Relaxed structures: HfGeO4

Hydrostatic pressure was applied to HfGeO4. The atoms and the lattice relaxed at each pressure.

HfGeO4 (I41/a), relaxed in LAK (VASP):
{"group": "I4_1/a", "origin": 2, "cell": {"a": 4.888, "c": 10.611}, "sites": [["Ge", "4b", 0, 0.25, 0.625], ["Hf", "4a", 0, 0.25, 0.125], ["O", "16f", 0.1755, 0.0202, 0.2936]]}

HfGeO4 (I41/a), at 5 GPa, relaxed in r2SCAN (VASP):
{"group": "I4_1/a", "origin": 2, "cell": {"a": 4.821, "c": 10.383}, "sites": [["Ge", "4b", 0, 0.25, 0.625], ["Hf", "4a", 0, 0.25, 0.125], ["O", "16f", 0.174, 0.0187, 0.2921]]}

HfGeO4 (I41/a), at 5 GPa, relaxed in PBEsol (VASP):
{"group": "I4_1/a", "origin": 2, "cell": {"a": 4.815, "c": 10.346}, "sites": [["Ge", "4b", 0, 0.25, 0.625], ["Hf", "4a", 0, 0.25, 0.125], ["O", "16f", 0.1752, 0.0186, 0.291]]}

HfGeO4 (I41/a), at 5 GPa, relaxed in LAK (VASP):
{"group": "I4_1/a", "origin": 2, "cell": {"a": 4.862, "c": 10.506}, "sites": [["Ge", "4b", 0, 0.25, 0.625], ["Hf", "4a", 0, 0.25, 0.125], ["O", "16f", 0.1755, 0.0197, 0.2926]]}

HfGeO4 (I41/a), at 10 GPa, relaxed in r2SCAN (VASP):
{"group": "I4_1/a", "origin": 2, "cell": {"a": 4.796, "c": 10.301}, "sites": [["Ge", "4b", 0, 0.25, 0.625], ["Hf", "4a", 0, 0.25, 0.125], ["O", "16f", 0.1744, 0.0181, 0.2913]]}

HfGeO4 (I41/a), at 10 GPa, relaxed in PBEsol (VASP):
{"group": "I4_1/a", "origin": 2, "cell": {"a": 4.789, "c": 10.265}, "sites": [["Ge", "4b", 0, 0.25, 0.625], ["Hf", "4a", 0, 0.25, 0.125], ["O", "16f", 0.1758, 0.0179, 0.2903]]}

HfGeO4 (I41/a), at 10 GPa, relaxed in LAK (VASP):
{"group": "I4_1/a", "origin": 2, "cell": {"a": 4.837, "c": 10.415}, "sites": [["Ge", "4b", 0, 0.25, 0.625], ["Hf", "4a", 0, 0.25, 0.125], ["O", "16f", 0.1759, 0.0192, 0.2917]]}

HfGeO4 (I41/a), at 20 GPa, relaxed in r2SCAN (VASP):
{"group": "I4_1/a", "origin": 2, "cell": {"a": 4.75, "c": 10.162}, "sites": [["Ge", "4b", 0, 0.25, 0.625], ["Hf", "4a", 0, 0.25, 0.125], ["O", "16f", 0.1755, 0.0169, 0.29]]}

HfGeO4 (I41/a), at 20 GPa, relaxed in PBEsol (VASP):
{"group": "I4_1/a", "origin": 2, "cell": {"a": 4.741, "c": 10.126}, "sites": [["Ge", "4b", 0, 0.25, 0.625], ["Hf", "4a", 0, 0.25, 0.125], ["O", "16f", 0.1771, 0.0165, 0.2889]]}

HfGeO4 (I41/a), at 20 GPa, relaxed in LAK (VASP):
{"group": "I4_1/a", "origin": 2, "cell": {"a": 4.79, "c": 10.263}, "sites": [["Ge", "4b", 0, 0.25, 0.625], ["Hf", "4a", 0, 0.25, 0.125], ["O", "16f", 0.177, 0.018, 0.2902]]}
